Relaxed structures: ScH2

In ScH2, every Sc atom was replaced by La or Lu. Each began in the structure of ScH2, and the atoms and the lattice relaxed within its symmetry.

ScH2 (Fm-3m), relaxed in WC (GPAW):
{"group": "Fm-3m", "cell": {"a": 4.722}, "sites": [["H", "8c", 0.25, 0.25, 0.25], ["Sc", "4a", 0, 0, 0]]}

LaH2 (Fm-3m), relaxed in WC (GPAW):
{"group": "Fm-3m", "cell": {"a": 5.596}, "sites": [["H", "8c", 0.25, 0.25, 0.25], ["La", "4a", 0, 0, 0]]}

LuH2 (Fm-3m), relaxed in WC (GPAW):
{"group": "Fm-3m", "cell": {"a": 4.957}, "sites": [["H", "8c", 0.25, 0.25, 0.25], ["Lu", "4a", 0, 0, 0]]}

LuH2 (Fm-3m), held on the lattice of ScH2, relaxed in PBEsol (our DFT code):
{"group": "Fm-3m", "cell": {"a": 4.726}, "sites": [["H", "8c", 0.25, 0.25, 0.25], ["Lu", "4a", 0, 0, 0]]}

LuH2 (Fm-3m), held on the lattice of ScH2, relaxed in WC (GPAW):
{"group": "Fm-3m", "cell": {"a": 4.722}, "sites": [["H", "8c", 0.25, 0.25, 0.25], ["Lu", "4a", 0, 0, 0]]}

LuH2 (Fm-3m), held on the lattice of ScH2, relaxed in r2SCAN (our DFT code):
{"group": "Fm-3m", "cell": {"a": 4.763}, "sites": [["H", "8c", 0.25, 0.25, 0.25], ["Lu", "4a", 0, 0, 0]]}

LuH2 (Fm-3m), held on the lattice of ScH2, relaxed in PBE (CP2K):
{"group": "Fm-3m", "cell": {"a": 4.762}, "sites": [["H", "8c", 0.25, 0.25, 0.25], ["Lu", "4a", 0, 0, 0]]}
